Relaxed structures: Rb2HgGeSe4

Films of Rb2HgGeSe4 with (100) faces were cut to different thicknesses. Each has the bulk's composition, and bare surfaces. Indices refer to the conventional cell of the ordered crystal (I-4). The in-plane lattice was held at the bulk's, and all atoms relaxed.

The (100) surface of Rb2HgGeSe4 (I-4), 3.9 Å film, relaxed in HSE06:
8
Lattice="7.7546 0 0 0 8.7965 0 0 0 16.366" pbc="T T F"
Se 6.745 3.502 6.511
Se 1.63 0.694 7.138
Hg 3.877 0.714 8.183
Ge 0 2.31 8.183
Rb 3.877 4.137 8.183
Rb 0 6.438 8.183
Se 6.124 0.694 9.228
Se 1.01 3.502 9.855

The (100) surface of Rb2HgGeSe4 (I-4), 3.9 Å film, relaxed in PBEsol:
8
Lattice="7.7414 0 0 0 8.4421 0 0 0 16.366" pbc="T T F"
Se 6.717 3.381 6.495
Se 1.654 0.659 7.085
Hg 3.871 0.621 8.183
Ge 0 2.225 8.183
Rb 3.871 3.977 8.183
Rb 0 6.203 8.183
Se 6.087 0.659 9.281
Se 1.025 3.381 9.871

The (100) surface of Rb2HgGeSe4 (I-4), 3.9 Å film, relaxed in r2SCAN:
8
Lattice="7.7911 0 0 0 8.578 0 0 0 16.366" pbc="T T F"
Se 6.778 3.411 6.494
Se 1.662 0.68 7.098
Hg 3.896 0.658 8.183
Ge 0 2.257 8.183
Rb 3.896 4.042 8.183
Rb 0 6.306 8.183
Se 6.129 0.68 9.268
Se 1.013 3.411 9.872

The (100) surface of Rb2HgGeSe4 (I-4), 7.7 Å film, relaxed in HSE06:
16
Lattice="7.7546 0 0 0 8.7965 0 0 0 20.2365" pbc="T T F"
Se 6.887 3.824 6.939
Se 1.532 0.984 7.015
Rb 3.572 4.093 7.947
Rb 7.471 6.913 8.061
Ge 7.656 2.204 8.338
Hg 3.514 0.442 8.568
Se 5.932 0.843 9.41
Se 2.663 7.085 9.963
Se 1.214 2.687 10.274
Se 5.7 5.242 10.827
Hg 0.364 4.841 11.669
Ge 3.976 6.603 11.899
Rb 4.161 2.514 12.176
Rb 0.305 8.492 12.289
Se 2.345 5.383 13.222
Se 4.745 8.222 13.298

The (100) surface of Rb2HgGeSe4 (I-4), 7.7 Å film, relaxed in PBEsol:
16
Lattice="7.7414 0 0 0 8.4421 0 0 0 20.2365" pbc="T T F"
Se 6.831 3.702 6.842
Se 1.537 0.931 6.953
Rb 3.622 3.944 7.961
Rb 7.524 6.621 8.143
Ge 7.615 2.119 8.27
Hg 3.462 0.408 8.578
Se 5.879 0.819 9.417
Se 2.626 6.781 10.044
Se 1.244 2.56 10.192
Se 5.733 5.04 10.819
Hg 0.408 4.629 11.659
Ge 3.997 6.34 11.967
Rb 4.088 2.4 12.093
Rb 0.249 8.165 12.276
Se 2.334 5.152 13.283
Se 4.781 7.923 13.395

The (100) surface of Rb2HgGeSe4 (I-4), 7.7 Å film, relaxed in r2SCAN:
16
Lattice="7.7911 0 0 0 8.578 0 0 0 20.2365" pbc="T T F"
Se 6.894 3.696 6.842
Se 1.571 0.928 6.968
Rb 3.617 4.048 7.922
Rb 7.579 6.677 8.124
Ge 7.709 2.144 8.283
Hg 3.568 0.463 8.527
Se 5.978 0.811 9.404
Se 2.654 6.967 10.04
Se 1.241 2.678 10.197
Se 5.708 5.1 10.833
Hg 0.327 4.752 11.71
Ge 3.978 6.433 11.953
Rb 4.107 2.388 12.112
Rb 0.279 8.337 12.315
Se 2.325 5.217 13.268
Se 4.793 7.985 13.395

The (100) surface of Rb2HgGeSe4 (I-4), 11.6 Å film, relaxed in HSE06:
24
Lattice="7.7546 0 0 0 8.7965 0 0 0 24.1071" pbc="T T F"
Se 6.898 3.795 6.662
Se 1.541 0.886 6.981
Rb 3.688 4.168 7.738
Ge 7.682 2.278 8.165
Rb 7.704 6.595 8.446
Hg 3.576 0.569 8.452
Se 6.005 0.812 9.192
Se 1.194 3.114 9.99
Se 2.638 7.663 10.451
Se 5.469 5.154 10.834
Rb 0 0.398 12.054
Rb 3.877 2.097 12.054
Hg 0 4.544 12.054
Ge 3.877 6.459 12.054
Se 2.285 5.154 13.273
Se 5.117 7.663 13.656
Se 6.56 3.114 14.117
Se 1.75 0.812 14.915
Hg 4.178 0.569 15.655
Rb 0.051 6.595 15.661
Ge 0.073 2.278 15.942
Rb 4.066 4.168 16.369
Se 6.214 0.886 17.126
Se 0.857 3.795 17.445

The (100) surface of Rb2HgGeSe4 (I-4), 11.6 Å film, relaxed in PBEsol:
24
Lattice="7.7414 0 0 0 8.4421 0 0 0 24.1071" pbc="T T F"
Se 6.862 3.675 6.633
Se 1.577 0.868 6.964
Rb 3.713 3.995 7.754
Ge 7.663 2.197 8.165
Hg 3.556 0.51 8.499
Rb 7.729 6.323 8.478
Se 5.982 0.766 9.242
Se 1.222 3.041 9.982
Se 2.582 7.367 10.48
Se 5.467 4.904 10.8
Rb 0 0.425 12.054
Rb 3.871 1.978 12.054
Hg 0 4.339 12.054
Ge 3.871 6.165 12.054
Se 2.274 4.904 13.307
Se 5.16 7.367 13.628
Se 6.519 3.041 14.125
Se 1.76 0.766 14.865
Hg 4.185 0.51 15.608
Rb 0.012 6.323 15.629
Ge 0.078 2.197 15.942
Rb 4.028 3.995 16.353
Se 6.165 0.868 17.143
Se 0.88 3.675 17.474

The (100) surface of Rb2HgGeSe4 (I-4), 11.6 Å film, relaxed in r2SCAN:
24
Lattice="7.7911 0 0 0 8.578 0 0 0 24.1071" pbc="T T F"
Se 6.91 3.692 6.623
Se 1.56 0.83 6.954
Rb 3.717 4.151 7.757
Ge 7.729 2.22 8.145
Hg 3.623 0.585 8.398
Rb 7.781 6.399 8.474
Se 6.031 0.779 9.201
Se 1.215 3.063 9.963
Se 2.66 7.472 10.442
Se 5.496 4.986 10.822
Rb 0 0.387 12.054
Rb 3.896 1.985 12.054
Hg 0 4.483 12.054
Ge 3.896 6.283 12.054
Se 2.295 4.986 13.285
Se 5.132 7.472 13.665
Se 6.576 3.063 14.144
Se 1.76 0.779 14.906
Rb 0.01 6.399 15.633
Hg 4.169 0.585 15.709
Ge 0.062 2.22 15.962
Rb 4.074 4.151 16.35
Se 6.231 0.83 17.153
Se 0.881 3.692 17.484

The (100) surface of Rb2HgGeSe4 (I-4), 15.5 Å film, relaxed in HSE06:
32
Lattice="7.7546 0 0 0 8.7965 0 0 0 27.9777" pbc="T T F"
Se 6.854 3.813 6.668
Se 1.513 0.921 6.97
Rb 3.603 4.091 7.645
Ge 7.635 2.283 8.163
Rb 7.653 6.628 8.432
Hg 3.52 0.566 8.485
Se 5.962 0.82 9.192
Se 1.14 3.106 9.996
Se 2.553 7.751 10.487
Se 5.324 5.156 10.809
Hg 7.614 4.589 11.933
Rb 7.633 0.421 12.099
Ge 3.779 6.501 12.064
Rb 3.826 2.097 12.203
Se 2.114 5.192 13.17
Se 5.016 7.641 13.713
Se 6.616 3.243 14.265
Se 1.763 0.793 14.808
Rb 0.051 6.495 15.775
Ge 0.098 2.102 15.914
Rb 3.999 4.819 15.878
Hg 4.018 0.19 16.045
Se 6.308 0.758 17.169
Se 1.324 3.353 17.491
Se 2.738 7.504 17.982
Se 5.67 5.218 18.786
Rb 3.979 2.23 19.546
Hg 0.357 4.965 19.493
Ge 3.997 6.681 19.815
Rb 0.274 8.49 20.333
Se 2.364 5.319 21.008
Se 4.778 8.211 21.31

The (100) surface of Rb2HgGeSe4 (I-4), 15.5 Å film, relaxed in PBEsol:
32
Lattice="7.7414 0 0 0 8.4421 0 0 0 27.9777" pbc="T T F"
Se 6.825 3.704 6.65
Se 1.532 0.877 6.964
Rb 3.644 3.95 7.704
Ge 7.615 2.202 8.167
Hg 3.494 0.519 8.531
Rb 7.689 6.354 8.5
Se 5.925 0.791 9.252
Se 1.168 3.017 9.996
Se 2.509 7.474 10.553
Se 5.322 4.944 10.797
Hg 7.59 4.362 11.944
Rb 7.601 0.411 12.11
Ge 3.77 6.221 12.109
Rb 3.821 1.988 12.194
Se 2.097 4.927 13.216
Se 5.044 7.354 13.751
Se 6.568 3.133 14.226
Se 1.774 0.706 14.762
Rb 0.05 6.209 15.784
Ge 0.101 2 15.869
Rb 4.012 4.632 15.867
Hg 4.022 0.141 16.034
Se 6.29 0.723 17.181
Se 1.362 3.253 17.425
Se 2.702 7.238 17.982
Se 5.687 5.012 18.726
Hg 0.377 4.74 19.447
Rb 3.923 2.133 19.478
Ge 3.997 6.423 19.811
Rb 0.226 8.171 20.273
Se 2.339 5.098 21.014
Se 4.787 7.925 21.327

The (100) surface of Rb2HgGeSe4 (I-4), 15.5 Å film, relaxed in r2SCAN:
32
Lattice="7.7911 0 0 0 8.578 0 0 0 27.9777" pbc="T T F"
Se 6.868 3.71 6.61
Se 1.52 0.849 6.934
Rb 3.632 4.092 7.655
Ge 7.682 2.23 8.129
Hg 3.568 0.591 8.404
Rb 7.729 6.423 8.464
Se 5.983 0.798 9.191
Se 1.156 3.068 9.952
Se 2.586 7.564 10.469
Se 5.353 4.986 10.797
Hg 7.649 4.542 11.947
Rb 7.678 0.411 12.082
Ge 3.798 6.327 12.059
Rb 3.852 1.993 12.163
Se 2.124 5.024 13.181
Se 5.055 7.439 13.711
Se 6.632 3.15 14.267
Se 1.771 0.735 14.796
Rb 0.044 6.282 15.815
Ge 0.097 2.038 15.919
Rb 4.009 4.7 15.896
Hg 4.038 0.253 16.031
Se 6.334 0.697 17.18
Se 1.31 3.275 17.509
Se 2.74 7.357 18.026
Se 5.704 5.087 18.787
Rb 3.958 2.134 19.514
Hg 0.327 4.88 19.573
Ge 4.004 6.519 19.848
Rb 0.264 8.381 20.322
Se 2.376 5.138 21.043
Se 4.819 7.999 21.368
